ZrScPd4Zn6 (I4mm)

This crystal was built from TiPd2Zn3 (P4mm) by replacing Ti by Sc, then replacing 50% of the Sc by Zr in an ordered pattern.

The DFT code relaxed the cell in r2SCAN, with the DFT code's soft PAW datasets, plane waves to 500 eV, Gaussian smearing of 0.1 eV. A copy was also relaxed with the hybrid HSE06, PBEsol and the machine-learned potential PET-MAD-S 1.6.

Computing times, on virtual CPUs of a shared Intel Xeon server
Method | k-points | One run
r2SCAN | 7×7×7 | 4 min on 2 CPUs
PBEsol | 7×7×7 | 4.7 min on 1 CPU
r2SCAN+D3(BJ)+SOC | 7×7×7 | 12 min on 4 CPUs
HSE06 | 7×7×7 | 3.9 min on 16 CPUs
HSE03 | 7×7×7 | 4.5 min on 16 CPUs
PET-MAD-S 1.6 | n/a | under 1 s on 1 CPU
One run is the wall time to compute the 12-atom cell from scratch, at fixed geometry with those k-points, plus any analysis of its bands, orbitals and charges, which differs between methods.

HSE06 tends to make a metal's bands too wide and its moments too large, so a GGA is often nearer to measurement. The density of states is a broadened average over interpolated bands, and can be 20% or more from the value at the Fermi level itself.

The crystal is tetragonal (I4mm). Its primitive cell in extended XYZ format, in Å:
12
Lattice="-3.2529 3.2529 0 -3.2529 -3.2529 0 3.2529 0 8.785" pbc="T T T"
Zr -3.253 0 8.779
Sc 0 0 8.762
Zn 0 0 5.793
Zn -3.253 0 5.78
Zn -1.626 -1.626 1.74
Zn -1.626 1.626 1.74
Zn -1.626 -1.626 4.404
Zn -1.626 1.626 4.404
Pd 0 0 3.064
Pd -3.253 0 3.052
Pd -1.626 -1.626 7.182
Pd -1.626 1.626 7.182

Property | Method and value
Formation energy (eV/atom) | r2SCAN gives −0.476, HSE06 gives −0.564, PBEsol gives −0.463, PET-MAD-S 1.6 gives −0.481
Volume per atom (Å³) | r2SCAN gives 15.49, HSE06 gives 15.83, PBEsol gives 15.18, PET-MAD-S 1.6 gives 15.47
Density of states within 0.4 eV of E_F (states/eV per atom) | r2SCAN gives 0.51, HSE06 gives 0.38, PBEsol gives 0.54

It has no band gap in r2SCAN. It has none in HSE06 or HSE03 either.

At 0 K, r2SCAN finds a vibration that is very soft or unstable. Its r2SCAN energy of mixing from ScPd2Zn3 and ZrPd2Zn3 in the P4mm structure is +10 meV/atom.